Relaxed structures: CuCNS

In CuCNS, one N atom in 13 was replaced by Ge, Se or Te. All runs used one cell of 52 atoms, in which the atoms and the lattice relaxed.

Ge substituting for N in CuCNS (R3m), 1 in 13, spin-polarized, relaxed in r2SCAN:
{"group": "R3", "cell": {"a": 13.643, "c": 16.572}, "sites": [["C", "3a", 0, 0, 0.4725], ["C", "9b", 0.0284, 0.437, 0.172], ["C", "9b", 0.054, 0.8661, 0.8442], ["C", "9b", 0.1044, 0.7424, 0.1757], ["C", "9b", 0.1917, 0.0551, 0.1681], ["Cu", "3a", 0, 0, 0.7112], ["Cu", "9b", 0.0275, 0.4364, 0.3562], ["Cu", "9b", 0.0526, 0.8686, 0.0282], ["Cu", "9b", 0.1012, 0.7428, 0.36], ["Cu", "9b", 0.1854, 0.0526, 0.3516], ["Ge", "3a", 0, 0, 0.5756], ["N", "9b", 0.0294, 0.4376, 0.2423], ["N", "9b", 0.0532, 0.8659, 0.9144], ["N", "9b", 0.1022, 0.7422, 0.2461], ["N", "9b", 0.1903, 0.4654, 0.9047], ["S", "3a", 0, 0, 0.3732], ["S", "9b", 0.0259, 0.4362, 0.0716], ["S", "9b", 0.0526, 0.8695, 0.7439], ["S", "9b", 0.1047, 0.7427, 0.0753], ["S", "9b", 0.1802, 0.0515, 0.0683]]}

Ge substituting for N in CuCNS (R3m), 1 in 13, spin-polarized, relaxed in PBEsol:
{"group": "R3", "cell": {"a": 13.52, "c": 16.492}, "sites": [["C", "3a", 0, 0, 0.5261], ["C", "9b", 0.0302, 0.5916, 0.1579], ["C", "9b", 0.055, 0.1913, 0.8321], ["C", "9b", 0.1043, 0.3629, 0.1615], ["C", "9b", 0.1893, 0.1347, 0.1559], ["Cu", "3a", 0, 0, 0.2864], ["Cu", "9b", 0.0255, 0.5904, 0.9735], ["Cu", "9b", 0.0528, 0.1856, 0.6485], ["Cu", "9b", 0.1031, 0.361, 0.9771], ["Cu", "9b", 0.1841, 0.1314, 0.9718], ["Ge", "3a", 0, 0, 0.4222], ["N", "9b", 0.0282, 0.5916, 0.0868], ["N", "9b", 0.0578, 0.2, 0.7614], ["N", "9b", 0.1049, 0.364, 0.0904], ["N", "9b", 0.1886, 0.1348, 0.0849], ["S", "3a", 0, 0, 0.626], ["S", "9b", 0.0293, 0.5911, 0.2591], ["S", "9b", 0.0516, 0.1803, 0.9327], ["S", "9b", 0.103, 0.3597, 0.2626], ["S", "9b", 0.1835, 0.1307, 0.2569]]}

Se substituting for N in CuCNS (R3m), 1 in 13, spin-polarized, relaxed in r2SCAN:
{"group": "R3", "cell": {"a": 13.662, "c": 16.568}, "sites": [["C", "3a", 0, 0, 0.8632], ["C", "9b", 0.0266, 0.4358, 0.5555], ["C", "9b", 0.0553, 0.8636, 0.228], ["C", "9b", 0.104, 0.7425, 0.5592], ["C", "9b", 0.1879, 0.0538, 0.5525], ["Cu", "3a", 0, 0, 0.1174], ["Cu", "9b", 0.0258, 0.4354, 0.7396], ["Cu", "9b", 0.0526, 0.8685, 0.4119], ["Cu", "9b", 0.1012, 0.7437, 0.7433], ["Cu", "9b", 0.1853, 0.0522, 0.7362], ["N", "9b", 0.0269, 0.4363, 0.6258], ["N", "9b", 0.0546, 0.8635, 0.2982], ["N", "9b", 0.1018, 0.7424, 0.6295], ["N", "9b", 0.1946, 0.4719, 0.2893], ["S", "3a", 0, 0, 0.7655], ["S", "9b", 0.0253, 0.4356, 0.455], ["S", "9b", 0.0535, 0.8678, 0.1275], ["S", "9b", 0.105, 0.7427, 0.4588], ["S", "9b", 0.1793, 0.0512, 0.4524], ["Se", "3a", 0, 0, 0.9661]]}

Se substituting for N in CuCNS (R3m), 1 in 13, spin-polarized, relaxed in PBEsol:
{"group": "R3", "cell": {"a": 13.538, "c": 16.484}, "sites": [["C", "3a", 0, 0, 0.5195], ["C", "9b", 0.0294, 0.5914, 0.1592], ["C", "9b", 0.0538, 0.1874, 0.8321], ["C", "9b", 0.103, 0.3608, 0.1626], ["C", "9b", 0.1922, 0.1365, 0.1568], ["Cu", "3a", 0, 0, 0.2664], ["Cu", "9b", 0.0247, 0.5895, 0.9749], ["Cu", "9b", 0.0524, 0.185, 0.6483], ["Cu", "9b", 0.1021, 0.3594, 0.9782], ["Cu", "9b", 0.1839, 0.1314, 0.9728], ["N", "9b", 0.0277, 0.5914, 0.0881], ["N", "9b", 0.0559, 0.1936, 0.7612], ["N", "9b", 0.1037, 0.3615, 0.0914], ["N", "9b", 0.1912, 0.1365, 0.0857], ["S", "3a", 0, 0, 0.618], ["S", "9b", 0.0291, 0.5911, 0.2604], ["S", "9b", 0.0513, 0.1794, 0.933], ["S", "9b", 0.1024, 0.3589, 0.2638], ["S", "9b", 0.186, 0.1323, 0.258], ["Se", "3a", 0, 0, 0.4161]]}

Te substituting for N in CuCNS (R3m), 1 in 13, spin-polarized, relaxed in r2SCAN:
{"group": "R3", "cell": {"a": 13.675, "c": 16.62}, "sites": [["C", "3a", 0, 0, 0.9958], ["C", "9b", 0.0271, 0.5906, 0.6193], ["C", "9b", 0.0549, 0.1919, 0.2942], ["C", "9b", 0.1017, 0.3583, 0.6242], ["C", "9b", 0.1938, 0.138, 0.6164], ["Cu", "3a", 0, 0, 0.721], ["Cu", "9b", 0.0242, 0.5902, 0.4356], ["Cu", "9b", 0.0528, 0.1887, 0.1112], ["Cu", "9b", 0.1027, 0.3594, 0.4405], ["Cu", "9b", 0.1848, 0.1321, 0.4331], ["N", "9b", 0.0241, 0.5908, 0.5492], ["N", "9b", 0.0581, 0.2021, 0.2245], ["N", "9b", 0.1025, 0.3586, 0.5541], ["N", "9b", 0.1925, 0.1379, 0.5464], ["S", "3a", 0, 0, 0.0934], ["S", "9b", 0.0293, 0.5907, 0.7194], ["S", "9b", 0.0513, 0.1795, 0.3937], ["S", "9b", 0.1018, 0.3576, 0.7244], ["S", "9b", 0.1863, 0.1326, 0.7166], ["Te", "3a", 0, 0, 0.8813]]}

Te substituting for N in CuCNS (R3m), 1 in 13, spin-polarized, relaxed in PBEsol:
{"group": "R3", "cell": {"a": 13.543, "c": 16.537}, "sites": [["C", "3a", 0, 0, 0.9928], ["C", "9b", 0.0289, 0.5915, 0.6199], ["C", "9b", 0.0549, 0.1913, 0.2943], ["C", "9b", 0.1025, 0.3598, 0.6243], ["C", "9b", 0.1947, 0.1384, 0.6166], ["Cu", "3a", 0, 0, 0.7193], ["Cu", "9b", 0.025, 0.59, 0.4361], ["Cu", "9b", 0.053, 0.1881, 0.1111], ["Cu", "9b", 0.1031, 0.36, 0.4405], ["Cu", "9b", 0.1846, 0.1319, 0.4332], ["N", "9b", 0.0267, 0.5916, 0.549], ["N", "9b", 0.0578, 0.2003, 0.2237], ["N", "9b", 0.1036, 0.3606, 0.5534], ["N", "9b", 0.1931, 0.1381, 0.5458], ["S", "3a", 0, 0, 0.0911], ["S", "9b", 0.0296, 0.5914, 0.7208], ["S", "9b", 0.0513, 0.1797, 0.3946], ["S", "9b", 0.1019, 0.3581, 0.7253], ["S", "9b", 0.1864, 0.1326, 0.7176], ["Te", "3a", 0, 0, 0.8781]]}
